Cubic CaMg4Nd from first principles

This crystal was built from CaMg4Y (F-43m; itself made from CaMg2 by substitution) by replacing Y by Nd.

Method
Structure relaxed by PBEsol in the program VASP. Relaxed separately: the machine-learned potential MACE-MPA-0 and r2SCAN (our DFT code).

Computing times, on virtual CPUs of a shared Intel Xeon (Granite Rapids) server
Method | k-points | One run
PBEsol (VASP) | 8×8×8 | not given
r2SCAN (our DFT code) | 8×8×8 | 68 s on 4 CPUs
MACE-MPA-0 | n/a | under 1 s on 1 CPU
One run is the wall time to compute the 6-atom cell from scratch, at fixed geometry with those k-points, plus any analysis of its bands, orbitals and charges, which differs between methods.

The density of states is a broadened average over interpolated bands, and can be 20% or more from the value at the Fermi level itself. PBEsol: Without U the 4f levels lie too near the Fermi level. r2SCAN: Without U the 4f levels lie too near the Fermi level. Bulk CaMg4Nd was computed with parallel spins. At its relaxed geometry under PBEsol, the lower of two antiparallel starts ends about 30 meV per magnetic atom lower, so the moment, gap and stability given are not the ground state's.

Structure
data_CaMg4Nd
_symmetry_space_group_name_H-M 'F-43m'
_symmetry_Int_Tables_number 216
_cell_length_a 8.691
_cell_length_b 8.691
_cell_length_c 8.691
_cell_angle_alpha 90
_cell_angle_beta 90
_cell_angle_gamma 90
loop_
_atom_site_label
_atom_site_fract_x
_atom_site_fract_y
_atom_site_fract_z
Mg1 0.1245 0.1245 0.1245
Ca1 0 0 0.5
Nd1 0.25 0.25 0.75

Stability
At 0 K, MACE-MPA-0 finds no imaginary vibration in a supercell of 48 atoms.

Properties
Property | PBEsol | MACE-MPA-0 | r2SCAN
Formation energy (eV/atom) | −0.086 | −0.092 | −0.110
Spin moment per atom (μB) | 0.67 | n/a | 0.72
Volume per atom (Å³) | 27.35 | 27.95 | 28.16
Bulk modulus (GPa) | n/a | 32 | n/a
Density of states at E_F (states/eV per atom) | 1.62 | n/a | 1.35

It has no band gap in PBEsol, and the states at the Fermi level are mainly Nd f. PBE+U in our DFT code has no result, as its electronic state failed the program's own checks.